Tetragonal VRu4Ge3 from first principles

The starting structure is a calculated one from the Alexandria database (agm006075931).

We optimised the atoms and lattice with plane-wave PBEsol in VASP, keeping the symmetry. For comparison we relaxed it with the machine-learned potential PET-OMat-S and SCAN (VASP).

Computing times, on virtual CPUs of a shared Intel Xeon server
Method | k-points | One run
PBEsol (VASP) | 9×9×9 | not given
SCAN (VASP) | 9×9×9 | not given
PET-OMat-S | n/a | under 1 s on 1 CPU
PBEsol+DMFT (w2dynamics) | 8×8×8 | 18 min on 8 CPUs
One run is the wall time to compute the 8-atom cell from scratch, at fixed geometry with those k-points, plus any analysis of its bands, orbitals and charges, which differs between methods. DMFT's k-points and times are for primitive cells, which can have fewer atoms, and one run covers its bands and all the iterations of its loop.

The anisotropy is the energy with the spins across an axis, as a mean over such directions, less that with them along it. Here that axis is the crystal's main axis of symmetry. It is the spin-orbit part alone, with no dipolar or shape energy, for a perfectly ordered crystal at 0 K, from the magnetic force theorem on a finer k-mesh than the one listed (in the first method, 16×16×16). In tests on 17 metals, PBEsol gave the measured sign for 16, but came within a factor of two for only 10. The spins were started parallel, and another order may lie lower.

The crystal is tetragonal, I4/mmm (No. 139), with a = 4.225 Å, c = 11.997 Å. Its sites are V 2a (0, 0, 0); Ge 2b (0, 0, 1/2), 4e (0, 0, 0.2470); Ru 8g (0, 1/2, 0.1248).

Property | Method and value
Formation energy (eV/atom) | PBEsol gives −0.305, PET-OMat-S gives −0.253, SCAN gives −0.336
Spin moment per atom (μB) | PBEsol gives 0.10, SCAN gives 0.11
Volume per atom (Å³) | PBEsol gives 13.39, PET-OMat-S gives 13.87, SCAN gives 13.34
Magnetocrystalline anisotropy (positive for an easy axis), in meV/atom | PBEsol gives 0.001
Magnetocrystalline anisotropy per volume (positive for an easy axis), in MJ/m³ | PBEsol gives 0.02

It has no band gap in PBEsol, and the states at the Fermi level are mainly V d and Ru d. Dynamical mean-field theory (PBEsol+DMFT in w2dynamics; U = 4.7 eV and J = 0.62 eV on Ru d; U = 4.9 eV and J = 0.64 eV on V d) describes the paramagnet at 600 K. Such results depend on U and J. The paramagnet is a Fermi liquid. It has a mass enhancement of 1.6 and unscreened d moments of up to 0.8 μB.

At 0 K, PET-OMat-S finds no imaginary vibration in a supercell of 64 atoms.